BaMo2O4 (Imma)

This crystal was derived from CaMo2O4 (Fd-3m) by replacing Ca by Ba.

Method
Our DFT code relaxed the cell in r2SCAN, with our DFT code's soft PAW datasets, plane waves to 500 eV, Gaussian smearing of 0.02 eV. A copy was also relaxed with the hybrid HSE06 (our DFT code).

Computing times, on virtual CPUs of a shared AMD EPYC server
Method | k-points | One run
r2SCAN (our DFT code) | 5×5×5 | 1.7 min on 1 CPU
rSCAN (VASP) | 5×5×5 | not given
HSE06 (our DFT code) | 3×3×3 | 68 s on 2 CPUs
r2SCAN0 (our DFT code) | 3×3×3 | 2.3 min on 2 CPUs
PBEsol+DMFT (w2dynamics) | 6×6×6 | not given
One run is the wall time to compute the 14-atom cell from scratch, at fixed geometry with those k-points, plus any analysis of its bands, orbitals and charges, which differs between methods. Semilocal runs correct the energies, forces and stresses of HSE06 (our DFT code) and r2SCAN0 (our DFT code) for a coarse k-mesh, and a single run's time leaves them out. DMFT's k-points and times are for primitive cells, which can have fewer atoms, and one run covers its bands and all the iterations of its loop.

To within 0.02 Å, the relaxed crystal has the higher symmetry I41/amd. In a test of crystals so near a higher symmetry, about one in twenty had stopped over 1 meV per atom short of its minimum. The HSE06 k-mesh is coarse, which can put its gap about 0.05 eV off. Bulk BaMo2O4 was computed with one antiparallel order, which can lower its symmetry. At its relaxed geometry under PBEsol, the parallel order ends about 110 meV per magnetic atom higher, and no other order was tried. That test may not hold for r2SCAN, which finds much larger moments.

Properties
Method | Band gap (eV) | Formation energy (eV/atom) | Volume per atom (Å³)
r2SCAN | 1.34 | −2.038 | 14.41
HSE06 | 2.65 | −1.934 | 14.59

In r2SCAN the valence edge is mainly Mo d and O p; the conduction edge is mainly Mo d. PBEsol in our DFT code disagrees on the band gap, giving 0.00 eV. r2SCAN0 typically makes a semiconductor's gap 0.7 eV too wide. The hybrid r2SCAN0 in our DFT code disagrees on the band gap, giving 3.88 eV. The machine-learned potential PET-OMat-S has no result, as it relaxes the parent to another structure. Dynamical mean-field theory (PBEsol+DMFT in w2dynamics; U = 3.7 eV and J = 0.53 eV on Mo d; a static U of 8 eV on O p) describes the paramagnet at 600 K. Such results depend on U and J, and a gap is typically 0.6 eV off. The paramagnet is an insulator, whose states are 82% Mo d just below the gap and 91% just above. It has a gap of about 1.0 eV and unscreened d moments of up to 2.7 μB.

Stability
At 0 K, r2SCAN finds it unstable, with imaginary vibration at the zone centre (down to 110i cm⁻¹).

Structure
The crystal is orthorhombic (Imma). Its primitive cell in fractional coordinates:
a, b, c = 7.07, 6.425, 6.425 Å; α, β, γ = 66.76°, 56.62°, 56.62°
O 0.9555 0.8684 0.8684
O 0.2945 0.3816 0.3816
O 0.9423 0.3816 0.3816
O 0.3077 0.8684 0.8684
O 0.8684 0.9555 0.3077
O 0.3816 0.2945 0.9423
O 0.3816 0.9423 0.2945
O 0.8684 0.3077 0.9555
Ba 0.75 0.75 0.75
Ba 0.5 0.5 0.5
Mo 0.125 0.125 0.125
Mo 0.625 0.125 0.125
Mo 0.125 0.125 0.625
Mo 0.125 0.625 0.125